Relaxed structures: Cu2CdSiS4

A uniaxial stress strained Cu2CdSiS4 along [010]. Positive strain is tensile. The atoms and the rest of the lattice relaxed, so that the only stress is the imposed one.

Cu2CdSiS4 (Pmn21), -1.5% uniaxial strain along [010], relaxed in r2SCAN:
{"group": "Pmn2_1", "cell": {"a": 7.661, "b": 6.343, "c": 6.255}, "sites": [["Cd", "2a", 0, 0.655, 0.5011], ["Cu", "4b", 0.2497, 0.8239, 0.9997], ["S", "2a", 0, 0.2894, 0.6651], ["S", "2a", 0, 0.6461, 0.0953], ["S", "4b", 0.2232, 0.1617, 0.1357], ["Si", "2a", 0, 0.3202, 0.0065]]}

Cu2CdSiS4 (Pmn21), -1.5% uniaxial strain along [010], relaxed in PBEsol:
{"group": "Pmn2_1", "cell": {"a": 7.594, "b": 6.294, "c": 6.209}, "sites": [["Cd", "2a", 0, 0.6532, 0.5007], ["Cu", "4b", 0.2495, 0.8245, 0.9996], ["S", "2a", 0, 0.2878, 0.662], ["S", "2a", 0, 0.6502, 0.0959], ["S", "4b", 0.2254, 0.16, 0.137], ["Si", "2a", 0, 0.3209, 0.0068]]}

Cu2CdSiS4 (Pmn21), -0.75% uniaxial strain along [010], relaxed in r2SCAN:
{"group": "Pmn2_1", "cell": {"a": 7.636, "b": 6.392, "c": 6.247}, "sites": [["Cd", "2a", 0, 0.6541, 0.5022], ["Cu", "4b", 0.249, 0.8243, 0.9998], ["S", "2a", 0, 0.2903, 0.6645], ["S", "2a", 0, 0.6435, 0.0956], ["S", "4b", 0.2235, 0.1605, 0.1351], ["Si", "2a", 0, 0.3196, 0.0065]]}

Cu2CdSiS4 (Pmn21), -0.75% uniaxial strain along [010], relaxed in PBEsol:
{"group": "Pmn2_1", "cell": {"a": 7.569, "b": 6.342, "c": 6.2}, "sites": [["Cd", "2a", 0, 0.6527, 0.5018], ["Cu", "4b", 0.2489, 0.8247, 0.9998], ["S", "2a", 0, 0.2891, 0.6613], ["S", "2a", 0, 0.6476, 0.0962], ["S", "4b", 0.2257, 0.1586, 0.1365], ["Si", "2a", 0, 0.3203, 0.0068]]}

Cu2CdSiS4 (Pmn21), +0.75% uniaxial strain along [010], relaxed in r2SCAN:
{"group": "Pmn2_1", "cell": {"a": 7.587, "b": 6.488, "c": 6.231}, "sites": [["Cd", "2a", 0, 0.6524, 0.5041], ["Cu", "4b", 0.2477, 0.8252, 0.0002], ["S", "2a", 0, 0.2924, 0.6634], ["S", "2a", 0, 0.6385, 0.096], ["S", "4b", 0.2241, 0.1584, 0.1341], ["Si", "2a", 0, 0.3185, 0.0066]]}

Cu2CdSiS4 (Pmn21), +0.75% uniaxial strain along [010], relaxed in PBEsol:
{"group": "Pmn2_1", "cell": {"a": 7.52, "b": 6.438, "c": 6.183}, "sites": [["Cd", "2a", 0, 0.6514, 0.5036], ["Cu", "4b", 0.2476, 0.8257, 0.0003], ["S", "2a", 0, 0.2913, 0.6601], ["S", "2a", 0, 0.6429, 0.0964], ["S", "4b", 0.2262, 0.1564, 0.1355], ["Si", "2a", 0, 0.3193, 0.007]]}

Cu2CdSiS4 (Pmn21), +1.5% uniaxial strain along [010], relaxed in r2SCAN:
{"group": "Pmn2_1", "cell": {"a": 7.563, "b": 6.536, "c": 6.223}, "sites": [["Cd", "2a", 0, 0.6514, 0.5049], ["Cu", "4b", 0.2471, 0.8257, 0.0003], ["S", "2a", 0, 0.2932, 0.6629], ["S", "2a", 0, 0.6361, 0.0962], ["S", "4b", 0.2245, 0.1574, 0.1336], ["Si", "2a", 0, 0.3179, 0.0067]]}

Cu2CdSiS4 (Pmn21), +1.5% uniaxial strain along [010], relaxed in PBEsol:
{"group": "Pmn2_1", "cell": {"a": 7.496, "b": 6.485, "c": 6.174}, "sites": [["Cd", "2a", 0, 0.6507, 0.5046], ["Cu", "4b", 0.247, 0.8261, 0.0005], ["S", "2a", 0, 0.2924, 0.6595], ["S", "2a", 0, 0.6405, 0.0966], ["S", "4b", 0.2265, 0.1553, 0.135], ["Si", "2a", 0, 0.3187, 0.0071]]}

Cu2CdSiS4 (Pmn21), +1.5% uniaxial strain along [010], other dimensions held, relaxed in r2SCAN:
{"group": "Pmn2_1", "cell": {"a": 7.611, "b": 6.536, "c": 6.239}, "sites": [["Cd", "2a", 0, 0.6522, 0.5051], ["Cu", "4b", 0.2475, 0.8253, 0.0005], ["S", "2a", 0, 0.293, 0.663], ["S", "2a", 0, 0.6369, 0.0961], ["S", "4b", 0.2239, 0.1582, 0.1334], ["Si", "2a", 0, 0.3182, 0.0066]]}

Cu2CdSiS4 (Pmn21), +1.5% uniaxial strain along [010], other dimensions held, relaxed in PBEsol:
{"group": "Pmn2_1", "cell": {"a": 7.544, "b": 6.485, "c": 6.191}, "sites": [["Cd", "2a", 0, 0.6514, 0.5045], ["Cu", "4b", 0.2474, 0.8259, 0.0007], ["S", "2a", 0, 0.2921, 0.6596], ["S", "2a", 0, 0.6414, 0.0963], ["S", "4b", 0.226, 0.1562, 0.135], ["Si", "2a", 0, 0.319, 0.0069]]}
